Relaxed structures: Ti5Sn3

In Ti5Sn3, one Ti atom in 20 (15-fold site) was replaced by Zr or Hf. All runs used one cell of 32 atoms, in which the atoms and the lattice relaxed.

Ti5Sn3 (P63/mcm), relaxed in HSE06:
{"group": "P6_3/mcm", "cell": {"a": 8.004, "c": 5.395}, "sites": [["Sn", "6g", 0, 0.392, 0.75], ["Ti", "4d", "1/3", "2/3", 0], ["Ti", "6g", 0, 0.2423, 0.25]]}

Ti5Sn3 (P63/mcm), relaxed in HISS:
{"group": "P6_3/mcm", "cell": {"a": 7.968, "c": 5.376}, "sites": [["Sn", "6g", 0, 0.3926, 0.75], ["Ti", "4d", "1/3", "2/3", 0], ["Ti", "6g", 0, 0.2409, 0.25]]}

Zr substituting for Ti (15-fold site) in Ti5Sn3 (P63/mcm), 1 in 20, relaxed in r2SCAN:
{"group": "Amm2", "cell": {"a": 10.874, "b": 14.111, "c": 7.983}, "sites": [["Sn", "2a", 0, 0, 0.6083], ["Sn", "2b", 0.5, 0, 0.6091], ["Sn", "4c", 0.2463, 0, 0.3939], ["Sn", "4d", 0, 0.1954, 0.1951], ["Sn", "4e", 0.5, 0.2009, 0.1935], ["Sn", "8f", 0.25, 0.1952, 0.8056], ["Ti", "2a", 0, 0, 0.2368], ["Ti", "4c", 0.2507, 0, 0.7658], ["Ti", "4d", 0, 0.1231, 0.8756], ["Ti", "4e", 0.5, 0.1231, 0.8759], ["Ti", "8f", 0.1245, 0.1665, 0.5005], ["Ti", "8f", 0.2493, 0.1242, 0.126], ["Ti", "8f", 0.3741, 0.1647, 0.4978], ["Zr", "2b", 0.5, 0, 0.2266]]}

Zr substituting for Ti (15-fold site) in Ti5Sn3 (P63/mcm), 1 in 20, relaxed in PBEsol:
{"group": "Amm2", "cell": {"a": 10.772, "b": 14.019, "c": 7.912}, "sites": [["Sn", "2a", 0, 0, 0.6078], ["Sn", "2b", 0.5, 0, 0.6084], ["Sn", "4c", 0.2464, 0, 0.3944], ["Sn", "4d", 0, 0.1955, 0.1949], ["Sn", "4e", 0.5, 0.201, 0.1934], ["Sn", "8f", 0.25, 0.1952, 0.8057], ["Ti", "2a", 0, 0, 0.2348], ["Ti", "4c", 0.2508, 0, 0.768], ["Ti", "4d", 0, 0.1232, 0.8753], ["Ti", "4e", 0.5, 0.123, 0.8758], ["Ti", "8f", 0.1245, 0.1664, 0.5005], ["Ti", "8f", 0.2495, 0.1243, 0.1264], ["Ti", "8f", 0.3741, 0.1646, 0.4977], ["Zr", "2b", 0.5, 0, 0.2242]]}

Zr substituting for Ti (15-fold site) in Ti5Sn3 (P63/mcm), 1 in 20, relaxed in HSE06:
{"group": "Amm2", "cell": {"a": 10.821, "b": 14.022, "c": 7.963}, "sites": [["Sn", "2a", 0, 0, 0.608], ["Sn", "2b", 0.5, 0, 0.6089], ["Sn", "4c", 0.2466, 0, 0.3941], ["Sn", "4d", 0, 0.1958, 0.1957], ["Sn", "4e", 0.5, 0.2007, 0.1938], ["Sn", "8f", 0.25, 0.1956, 0.805], ["Ti", "2a", 0, 0, 0.2376], ["Ti", "4c", 0.2503, 0, 0.7649], ["Ti", "4d", 0, 0.1222, 0.8769], ["Ti", "4e", 0.5, 0.1227, 0.8761], ["Ti", "8f", 0.1246, 0.1666, 0.5005], ["Ti", "8f", 0.2488, 0.1233, 0.1247], ["Ti", "8f", 0.3742, 0.1651, 0.4982], ["Zr", "2b", 0.5, 0, 0.2292]]}

Zr substituting for Ti (15-fold site) in Ti5Sn3 (P63/mcm), 1 in 20, relaxed in HISS:
{"group": "Amm2", "cell": {"a": 10.787, "b": 13.961, "c": 7.929}, "sites": [["Sn", "2a", 0, 0, 0.6072], ["Sn", "2b", 0.5, 0, 0.6083], ["Sn", "4c", 0.2467, 0, 0.3947], ["Sn", "4d", 0, 0.1961, 0.1961], ["Sn", "4e", 0.5, 0.2006, 0.194], ["Sn", "8f", 0.2499, 0.1959, 0.8046], ["Ti", "2a", 0, 0, 0.2359], ["Ti", "4c", 0.2501, 0, 0.7668], ["Ti", "4d", 0, 0.1214, 0.8777], ["Ti", "4e", 0.5, 0.1225, 0.876], ["Ti", "8f", 0.1247, 0.1666, 0.5004], ["Ti", "8f", 0.2484, 0.1226, 0.1239], ["Ti", "8f", 0.3742, 0.1652, 0.4985], ["Zr", "2b", 0.5, 0, 0.2288]]}

Hf substituting for Ti (15-fold site) in Ti5Sn3 (P63/mcm), 1 in 20, relaxed in r2SCAN:
{"group": "Amm2", "cell": {"a": 10.865, "b": 14.071, "c": 7.994}, "sites": [["Hf", "2b", 0.5, 0, 0.2281], ["Sn", "2a", 0, 0, 0.6084], ["Sn", "2b", 0.5, 0, 0.6086], ["Sn", "4c", 0.2468, 0, 0.3935], ["Sn", "4d", 0, 0.1953, 0.1951], ["Sn", "4e", 0.5, 0.2006, 0.1943], ["Sn", "8f", 0.25, 0.1952, 0.8054], ["Ti", "2a", 0, 0, 0.2386], ["Ti", "4c", 0.2507, 0, 0.7633], ["Ti", "4d", 0, 0.123, 0.8759], ["Ti", "4e", 0.5, 0.1221, 0.8775], ["Ti", "8f", 0.1245, 0.1665, 0.5004], ["Ti", "8f", 0.2503, 0.1235, 0.1254], ["Ti", "8f", 0.3742, 0.165, 0.4981]]}

Hf substituting for Ti (15-fold site) in Ti5Sn3 (P63/mcm), 1 in 20, relaxed in PBEsol:
{"group": "Amm2", "cell": {"a": 10.765, "b": 13.981, "c": 7.924}, "sites": [["Hf", "2b", 0.5, 0, 0.2258], ["Sn", "2a", 0, 0, 0.6079], ["Sn", "2b", 0.5, 0, 0.6082], ["Sn", "4c", 0.2467, 0, 0.394], ["Sn", "4d", 0, 0.1954, 0.195], ["Sn", "4e", 0.5, 0.2009, 0.1942], ["Sn", "8f", 0.25, 0.1953, 0.8055], ["Ti", "2a", 0, 0, 0.2366], ["Ti", "4c", 0.2508, 0, 0.7649], ["Ti", "4d", 0, 0.123, 0.8757], ["Ti", "4e", 0.5, 0.122, 0.8775], ["Ti", "8f", 0.1245, 0.1664, 0.5004], ["Ti", "8f", 0.2504, 0.1237, 0.1258], ["Ti", "8f", 0.3742, 0.1648, 0.4979]]}

Hf substituting for Ti (15-fold site) in Ti5Sn3 (P63/mcm), 1 in 20, relaxed in HSE06:
{"group": "Amm2", "cell": {"a": 10.811, "b": 13.997, "c": 7.971}, "sites": [["Hf", "2b", 0.5, 0, 0.2293], ["Sn", "2a", 0, 0, 0.6079], ["Sn", "2b", 0.5, 0, 0.6084], ["Sn", "4c", 0.2468, 0, 0.3936], ["Sn", "4d", 0, 0.1958, 0.1958], ["Sn", "4e", 0.5, 0.2007, 0.1945], ["Sn", "8f", 0.2499, 0.1955, 0.805], ["Ti", "2a", 0, 0, 0.2385], ["Ti", "4c", 0.2502, 0, 0.7623], ["Ti", "4d", 0, 0.122, 0.8772], ["Ti", "4e", 0.5, 0.1218, 0.8776], ["Ti", "8f", 0.1247, 0.1665, 0.5004], ["Ti", "8f", 0.2495, 0.123, 0.1246], ["Ti", "8f", 0.3742, 0.1652, 0.4985]]}

Hf substituting for Ti (15-fold site) in Ti5Sn3 (P63/mcm), 1 in 20, relaxed in HISS:
{"group": "Amm2", "cell": {"a": 10.778, "b": 13.936, "c": 7.934}, "sites": [["Hf", "2b", 0.5, 0, 0.2289], ["Sn", "2a", 0, 0, 0.6073], ["Sn", "2b", 0.5, 0, 0.6077], ["Sn", "4c", 0.247, 0, 0.3944], ["Sn", "4d", 0, 0.1961, 0.1961], ["Sn", "4e", 0.5, 0.2005, 0.1945], ["Sn", "8f", 0.2498, 0.1959, 0.8046], ["Ti", "2a", 0, 0, 0.2372], ["Ti", "4c", 0.2501, 0, 0.7649], ["Ti", "4d", 0, 0.1213, 0.878], ["Ti", "4e", 0.5, 0.1217, 0.8771], ["Ti", "8f", 0.1247, 0.1666, 0.5003], ["Ti", "8f", 0.2491, 0.1222, 0.1236], ["Ti", "8f", 0.3743, 0.1654, 0.4987]]}
